La2Ni4ZnGe3 (P-4m2)

This crystal was derived from La2Rh4ZnGe3 (P-4m2) by replacing Rh by Ni.

How was it computed?
Structure relaxed by r2SCAN in a DFT program. Relaxed separately: the hybrid HSE06, PBEsol and the machine-learned potential MACE-MPA-0.

Computing times, on virtual CPUs of a shared Intel Xeon server
Method | k-points | One run
r2SCAN | 7×7×3 | 1.8 min on 1 CPU
PBEsol | 7×7×3 | 55 s on 1 CPU
HSE06 | 7×7×3 | 3.1 min on 4 CPUs
MACE-MPA-0 | n/a | under 1 s on 1 CPU
One run is the wall time to compute the 10-atom cell from scratch, at fixed geometry with those k-points, plus any analysis of its bands, orbitals and charges, which differs between methods.

The properties listed below are for a state with no moment on Ni. HSE06 tends to make a metal's bands too wide and its moments too large, so a GGA is often nearer to measurement. The density of states is a broadened average over interpolated bands, and can be 20% or more from the value at the Fermi level itself.

Where are the atoms?
data_La2Ni4ZnGe3
_symmetry_space_group_name_H-M 'P-4m2'
_symmetry_Int_Tables_number 115
_cell_length_a 4.179
_cell_length_b 4.179
_cell_length_c 9.742
_cell_angle_alpha 90
_cell_angle_beta 90
_cell_angle_gamma 90
loop_
_atom_site_label
_atom_site_fract_x
_atom_site_fract_y
_atom_site_fract_z
Zn1 0.5 0.5 0.5
Ge1 0 0 0.5
Ge2 0.5 0 0.1246
Ni1 0 0 0
Ni2 0.5 0.5 0
Ni3 0.5 0 0.3731
La1 0 0.5 0.2497

What does the calculation predict?
Property | Method and value
Formation energy (eV/atom) | r2SCAN gives −0.639, HSE06 gives −0.662, PBEsol gives −0.662, MACE-MPA-0 gives −0.636
Volume per atom (Å³) | r2SCAN gives 17.01, HSE06 gives 17.03, PBEsol gives 16.59, MACE-MPA-0 gives 17.36
Bulk modulus (GPa) | PBEsol gives 123, MACE-MPA-0 gives 92
Density of states at E_F (states/eV per atom) | r2SCAN gives 0.63, HSE06 gives 0.46, PBEsol gives 0.65
Highest phonon at Γ (cm⁻¹) | r2SCAN gives 227, PBEsol gives 238, MACE-MPA-0 gives 198

It has no band gap in r2SCAN. It has none in HSE06 either.

What is known of its stability?
At 0 K, r2SCAN finds no imaginary vibration at the zone centre.